Relaxed structures: Mg2Zn4S3Te3

One point defect at a time was put into Mg2Zn4S3Te3: Mg vacancy (site 2 of 2); S-on-Te antisite (site 2 of 3); Te vacancy (site 3 of 3). The perfect cell has 36 atoms. Its lattice was held, and the atoms relaxed.

A neutral Mg vacancy (site 2 of 2) in Mg2Zn4S3Te3 (P3m1), 36-atom cell, relaxed in PBEsol (VASP):
{"group": "P31m", "cell": {"a": 7.148, "c": 20.129}, "sites": [["Mg", "1a", 0, 0, 0.1777], ["Mg", "2b", "1/3", "2/3", 0.1792], ["Mg", "2b", "1/3", "2/3", 0.8503], ["S", "3c", 0, 0.3319, 0.8716], ["S", "3c", 0, 0.6671, 0.2131], ["S", "3c", 0, 0.6677, 0.5389], ["Te", "1a", 0, 0, 0.0388], ["Te", "1a", 0, 0, 0.7168], ["Te", "2b", "1/3", "2/3", 0.0401], ["Te", "2b", "1/3", "2/3", 0.7044], ["Te", "3c", 0, 0.3338, 0.378], ["Zn", "3c", 0, 0.3332, 0.5098], ["Zn", "3c", 0, 0.3335, 0.9814], ["Zn", "3c", 0, 0.6671, 0.3281], ["Zn", "3c", 0, 0.6809, 0.6545]]}

A neutral S-on-Te antisite (site 2 of 3) in Mg2Zn4S3Te3 (P3m1), 36-atom cell, relaxed in PBEsol (VASP):
{"group": "P31m", "cell": {"a": 7.148, "c": 20.129}, "sites": [["Mg", "1a", 0, 0, 0.1799], ["Mg", "1a", 0, 0, 0.8264], ["Mg", "2b", "1/3", "2/3", 0.1775], ["Mg", "2b", "1/3", "2/3", 0.8425], ["S", "1a", 0, 0, 0.7004], ["S", "3c", 0, 0.3259, 0.8712], ["S", "3c", 0, 0.6658, 0.2134], ["S", "3c", 0, 0.6705, 0.543], ["Te", "1a", 0, 0, 0.0404], ["Te", "2b", "1/3", "2/3", 0.0367], ["Te", "2b", "1/3", "2/3", 0.7035], ["Te", "3c", 0, 0.3336, 0.3795], ["Zn", "3c", 0, 0.3286, 0.9868], ["Zn", "3c", 0, 0.3329, 0.5117], ["Zn", "3c", 0, 0.6664, 0.3294], ["Zn", "3c", 0, 0.6915, 0.6594]]}

A neutral Te vacancy (site 3 of 3) in Mg2Zn4S3Te3 (P3m1), 36-atom cell, relaxed in PBEsol (VASP):
{"group": "P31m", "cell": {"a": 7.148, "c": 20.129}, "sites": [["Mg", "3c", 0, 0.6623, 0.1826], ["Mg", "3c", 0, 0.6672, 0.8424], ["S", "1a", 0, 0, 0.8758], ["S", "2b", "1/3", "2/3", 0.8745], ["S", "3c", 0, 0.325, 0.2168], ["S", "3c", 0, 0.3292, 0.5348], ["Te", "2b", "1/3", "2/3", 0.3699], ["Te", "3c", 0, 0.665, 0.0416], ["Te", "3c", 0, 0.6671, 0.7013], ["Zn", "1a", 0, 0, 0.5251], ["Zn", "1a", 0, 0, 0.9924], ["Zn", "2b", "1/3", "2/3", 0.4987], ["Zn", "2b", "1/3", "2/3", 0.9906], ["Zn", "3c", 0, 0.2449, 0.3331], ["Zn", "3c", 0, 0.3345, 0.6514]]}
